Magnetic moments of Rb2Mn8O17 (C2/m)

The starting structure is that of K2Ti8O17 (C2/m), with Ti replaced by Mn, and K replaced by Rb.

Method
VASP relaxed the atoms and the lattice in PBE+U, with PBE PAW potentials (O, Mn_pv, Rb_sv), a 520 eV cutoff, Gaussian smearing of 0.05 eV, U = 3.9 eV on Mn d and 6×6×2 k-points along the computed cell's own vectors. r2SCAN was run once at that geometry, with no U, from the same starting spins. The spins are collinear and spin–orbit coupling is left out, so no moment has an orbital part. An atom's moment is the part within a sphere round it, so the atoms' moments needn't add up to the cell's. In a test, such moments on V to Ni lay typically 0.2 to 0.4 μB from measured ordered moments. In a test, a search of spin orders like the one below ended with antiparallel spins for three in four known antiferromagnets, and with parallel ones for seven in eight ferromagnets.

Computing times, on virtual CPUs of a shared Intel Xeon server
Method | k-points | Work | Runs | Total CPU time
PBE+U (VASP) | 6×6×2 | 1 cell of 27 atoms, relaxed | 6 | 8.1 h
r2SCAN (VASP) | 6×6×2 | 1 cell of 27 atoms, fixed geometry | 1 | 3.2 h
A total includes any relaxation, mostly from another method's geometry, and further runs for band edges, spin states, other properties or references, whose cells and meshes can differ.

In a metal, r2SCAN tends to overstate moments. The PBE+U formation energy is against the pure elements, each relaxed by the same method but with no U on Mn. It includes the fitted corrections of Wang et al. (2021) that the Materials Project uses: −0.687 eV for each O and −1.668 eV for each Mn. In a test on known compounds, such values lay typically 0.05 eV per atom from measured enthalpies, and over 0.18 in one case of ten. It doesn't show whether the crystal is stable against other compounds.

Structure
The crystal is monoclinic, C2/m (No. 12), with a = 15.882 Å, b = 3.892 Å, c = 11.670 Å, β = 97.5°. These and the sites are of the conventional cell, and the computed one has 27 atoms.

Element | Site | Position | Spin moment in PBE+U (μB) | Spin moment in r2SCAN (μB)
O | 4i | 0.0737, 0, 0.2119 | −0.12 | 0.04
O | 4i | 0.1128, 0, 0.4522 | −0.10 | 0.06
O | 4i | 0.1527, 0, 0.7004 | −0.10 | 0.05
O | 4i | 0.8381, 0, 0.0784 | −0.18 | 0.10
O | 4i | 0.6463, 0, 0.0747 | −0.24 | −0.05
O | 4i | 0.3090, 0, 0.6852 | −0.14 | −0.05
O | 4i | 0.2721, 0, 0.4343 | −0.11 | −0.03
O | 4i | 0.2288, 0, 0.1763 | −0.20 | −0.09
O | 2a | 0, 0, 0 | −0.19 | 0.02
Mn | 4i | 0.1160, 0, 0.0657 | 3.43 | 3.04
Mn | 4i | 0.1647, 0, 0.3202 | 3.22 | 2.87
Mn | 4i | 0.2015, 0, 0.5693 | 3.20 | 2.87
Mn | 4i | 0.7559, 0, 0.1726 | 3.33 | 2.88
Rb | 4i | 0.4512, 0, 0.2128 | 0.00 | 0.00

Results
Property | Method and value
Net spin moment of the 27-atom cell | PBE+U gives 24.00 μB, r2SCAN gives 24.00 μB
Formation energy | PBE+U gives −1.752 eV/atom
Volume | PBE+U gives 13.24 Å³ per atom

In PBE+U the state given has parallel spins, and no gap or one of under 0.1 eV. Its spins started with sizes of 5 μB on Mn. The crystal was first relaxed from a start with parallel spins, and two other patterns of signs were then tried at that geometry. The first state is the one given. The nearest other had antiparallel spins that cancel, and lay 31 meV per atom of Mn above it. An order that wasn't tried may lie lower. The relaxation kept the symmetry of the atoms and their starting spins. Any distortions of under 0.02 Å were then averaged out.